Trigonal Mg2NiO3 from first principles

The starting structure is a calculated one from the Open Quantum Materials Database.

The geometry is from PBEsol (our DFT code, 420 eV cutoff) under symmetry constraints. Single-point runs followed with the hybrid HSE06 (our DFT code), r2SCAN+SOC (VASP) and PBEsol+U (VASP; U = 6.2 eV on Ni d).

Computing times, on virtual CPUs of a shared AMD EPYC server
Method | k-points | One run
PBEsol (our DFT code) | 10×10×4 | 15 s on 1 CPU
PBEsol+U (VASP) | 10×10×4 | not given
r2SCAN+SOC (VASP) | 10×10×4 | not given
r2SCAN (VASP) | 10×10×4 | not given
HISS (our DFT code) | 6×6×2 | 28 s on 1 CPU
HSE06 (our DFT code) | 6×6×2 | 26 s on 1 CPU
HSE06 (VASP) | 6×6×2 | not given
PBEsol+DMFT (w2dynamics) | 14×14×6 | not given
One run is the wall time to compute the 6-atom cell from scratch, at fixed geometry with those k-points, plus any analysis of its bands, orbitals and charges, which differs between methods. DMFT's k-points and times are for primitive cells, which can have fewer atoms, and one run covers its bands and all the iterations of its loop.

Bulk Mg2NiO3 was computed with parallel spins. At its relaxed geometry under PBEsol, the lower of two antiparallel starts ends within 15 meV per magnetic atom, so the true order is left open.

The crystal is trigonal (P-3m1). Its primitive cell in extended XYZ format, in Å:
6
Lattice="2.981 0 0 -1.4905 2.5816 0 0 0 7.1587" pbc="T T T"
O 0 0 3.579
O 0 1.721 5.978
O 1.491 0.861 1.181
Mg 0 1.721 2.362
Mg 1.491 0.861 4.797
Ni 0 0 0

Mg has 6 O at 2.09 to 2.11 Å; Ni has 6 O at 2.09 Å.

Property | Method and value
Band gap (eV) | PBEsol gives 1.25, HSE06 gives 5.10, r2SCAN+SOC gives 2.80, PBEsol+U gives 3.79
Formation energy (eV/atom) | PBEsol gives −2.038
Spin moment per atom (μB) | PBEsol gives 0.33, HSE06 gives 0.33, r2SCAN+SOC gives 0.33, PBEsol+U gives 0.33
Volume per atom (Å³) | PBEsol gives 9.18
Bulk modulus (GPa) | PBEsol gives 176
Harmonic-mean electron mass (m_e) | PBEsol gives 1.395, PBEsol+U gives 1.619
Harmonic-mean hole mass (m_e) | PBEsol+U gives 1.13

In PBEsol the valence edge is mainly Ni d; the conduction edge is mainly Ni d. Dynamical mean-field theory (PBEsol+DMFT in w2dynamics; U = 8.9 eV and J = 0.93 eV on Ni d; a static U of 8 eV on O p) describes the paramagnet at 600 K. Such results depend on U and J, and a gap is typically 0.6 eV off. The paramagnet is an insulator, whose states are 65% Ni d just below the gap and 90% just above. It has a gap of about 5.9 eV and unscreened d moments of up to 1.9 μB.

The measured band gap is 4.5 eV (Doğan et al., 2024; on samples of about this composition whose sites are disordered), while HSE06 gives 5.10 eV.

At 0 K, PBEsol finds no imaginary vibration at the zone centre.